Relaxed structures: TaIr5Al4

One point defect at a time was put into TaIr5Al4: Ta-on-Al antisite (site 1 of 2); Al-on-Ir antisite (8-fold site). The perfect cell has 40 atoms. Its lattice was held, and the atoms relaxed.

A neutral Ta-on-Al antisite (site 1 of 2) in TaIr5Al4 (P4/mmm), 40-atom cell, relaxed in r2SCAN:
{"group": "I4mm", "cell": {"a": 5.87, "c": 32.194}, "sites": [["Al", "2a", 0, 0, 0.2036], ["Al", "2a", 0, 0, 0.2984], ["Al", "2a", 0, 0, 0.393], ["Al", "2a", 0, 0, 0.6071], ["Al", "2a", 0, 0, 0.7047], ["Al", "2a", 0, 0, 0.7984], ["Al", "2a", 0, 0, 0.8929], ["Al", "4b", 0, 0.5, 0.1066], ["Al", "4b", 0, 0.5, 0.2037], ["Al", "4b", 0, 0.5, 0.2984], ["Al", "4b", 0, 0.5, 0.393], ["Ir", "8c", 0.2456, 0.2456, 0.5585], ["Ir", "8c", 0.248, 0.248, 0.6569], ["Ir", "8c", 0.2497, 0.2497, 0.9394], ["Ir", "8c", 0.2497, 0.2497, 0.2509], ["Ir", "8c", 0.25, 0.25, 0.8444], ["Ta", "2a", 0, 0, 0.1057], ["Ta", "2a", 0, 0, 0.4972], ["Ta", "2a", 0, 0, 0.9982], ["Ta", "4b", 0, 0.5, 0.4984]]}

A neutral Ta-on-Al antisite (site 1 of 2) in TaIr5Al4 (P4/mmm), 40-atom cell, relaxed in PBEsol:
{"group": "I4mm", "cell": {"a": 5.856, "c": 32.151}, "sites": [["Al", "2a", 0, 0, 0.2035], ["Al", "2a", 0, 0, 0.2985], ["Al", "2a", 0, 0, 0.3932], ["Al", "2a", 0, 0, 0.607], ["Al", "2a", 0, 0, 0.7047], ["Al", "2a", 0, 0, 0.7984], ["Al", "2a", 0, 0, 0.8931], ["Al", "4b", 0, 0.5, 0.1064], ["Al", "4b", 0, 0.5, 0.2036], ["Al", "4b", 0, 0.5, 0.2984], ["Al", "4b", 0, 0.5, 0.3932], ["Ir", "8c", 0.2454, 0.2454, 0.558], ["Ir", "8c", 0.248, 0.248, 0.6567], ["Ir", "8c", 0.2496, 0.2496, 0.9398], ["Ir", "8c", 0.2497, 0.2497, 0.2509], ["Ir", "8c", 0.25, 0.25, 0.8447], ["Ta", "2a", 0, 0, 0.1054], ["Ta", "2a", 0, 0, 0.4973], ["Ta", "2a", 0, 0, 0.9984], ["Ta", "4b", 0, 0.5, 0.4984]]}

A neutral Al-on-Ir antisite (8-fold site) in TaIr5Al4 (P4/mmm), 40-atom cell, relaxed in r2SCAN:
{"group": "I4/mmm", "cell": {"a": 5.87, "c": 32.194}, "sites": [["Al", "2b", 0, 0, 0.5], ["Al", "16m", 0.2463, 0.2463, 0.0488], ["Al", "16m", 0.2486, 0.2486, 0.3557], ["Ir", "2a", 0, 0, 0], ["Ir", "4c", 0, 0.5, 0], ["Ir", "4e", 0, 0, 0.0955], ["Ir", "4e", 0, 0, 0.1905], ["Ir", "4e", 0, 0, 0.3092], ["Ir", "4e", 0, 0, 0.4064], ["Ir", "8g", 0, 0.5, 0.0949], ["Ir", "8g", 0, 0.5, 0.1905], ["Ta", "8f", 0.25, 0.25, 0.25]]}

A neutral Al-on-Ir antisite (8-fold site) in TaIr5Al4 (P4/mmm), 40-atom cell, relaxed in PBEsol:
{"group": "I4/mmm", "cell": {"a": 5.856, "c": 32.151}, "sites": [["Al", "2b", 0, 0, 0.5], ["Al", "16m", 0.2462, 0.2462, 0.049], ["Al", "16m", 0.2486, 0.2486, 0.3555], ["Ir", "2a", 0, 0, 0], ["Ir", "4c", 0, 0.5, 0], ["Ir", "4e", 0, 0, 0.0959], ["Ir", "4e", 0, 0, 0.191], ["Ir", "4e", 0, 0, 0.3087], ["Ir", "4e", 0, 0, 0.4061], ["Ir", "8g", 0, 0.5, 0.0952], ["Ir", "8g", 0, 0.5, 0.1909], ["Ta", "8f", 0.25, 0.25, 0.25]]}
